Relaxed structures: Li3TaO4

In Li3TaO4, a fraction x of the Ta atoms was replaced by Nb. Every composition used one cell of 16 atoms with 2 of these sites, and the atoms and the lattice relaxed.

Li3TaO4 (C2/m), relaxed in PBEsol (VASP):
{"group": "C2/m", "cell": {"a": 9.8, "b": 3.034, "c": 5.112, "beta": 102.32}, "sites": [["Li", "2a", 0, 0, 0], ["Li", "4i", 0.2488, 0, 0.7908], ["O", "4i", 0.1129, 0, 0.3907], ["O", "4i", 0.1199, 0.5, 0.8558], ["Ta", "2d", 0, 0.5, 0.5]]}

Li3NbO4 (C2/m), relaxed in PBEsol (VASP):
{"group": "C2/m", "cell": {"a": 9.773, "b": 3.033, "c": 5.086, "beta": 102.32}, "sites": [["Li", "2a", 0, 0, 0], ["Li", "4i", 0.2492, 0, 0.7863], ["Nb", "2d", 0, 0.5, 0.5], ["O", "4i", 0.113, 0, 0.3901], ["O", "4i", 0.1197, 0.5, 0.855]]}
